Cubic HfTi3C4 from first principles

This crystal was built from SiC (F-43m) by replacing Si by Hf, then replacing 75% of the Hf by Sn in an ordered pattern, then replacing Sn by Ti.

Method
PBE: plane-wave DFT (GPAW), gave the structure
PET-OMAD-S: machine-learned potential, relaxed for itself

Computing times, on virtual CPUs of a shared server
Method | k-points | One run
PBE (GPAW) | 7×7×7 | 88 s on 2 CPUs
PET-OMAD-S | n/a | under 1 s on 1 CPU
One run is the wall time to compute the 8-atom cell from scratch, at fixed geometry with those k-points, plus any analysis of its bands, orbitals and charges, which differs between methods.

The formation energy's elemental references include diamond-cubic C.

Structure
The crystal is cubic (P-43m). Its primitive cell in extended XYZ format, in Å:
8
Lattice="4.8096 0 0 0 4.8096 0 0 0 4.8096" pbc="T T T"
C 0.049 4.761 4.761
C 2.356 4.761 2.453
C 2.356 2.453 4.761
C 0.049 2.453 2.453
Ti 3.607 3.607 3.607
Ti 1.202 3.607 1.202
Ti 1.202 1.202 3.607
Hf 3.607 1.202 1.202

Hf has 4 C at 2.17 Å; Ti has 4 C at 2.06 Å.

Stability
At 0 K, PET-OMAD-S finds no imaginary vibration in a supercell of 64 atoms.

Properties
Property | PBE | PET-OMAD-S
Band gap (eV) | 0.34 | n/a
Formation energy (eV/atom) | −0.228 | −0.131
Volume per atom (Å³) | 13.91 | 13.52
Bulk modulus (GPa) | n/a | 161
Harmonic-mean electron mass (m_e) | 0.529 | n/a

In PBE the gap is nearly direct; the valence edge is mainly C p and Hf d; the conduction edge is mainly Ti d.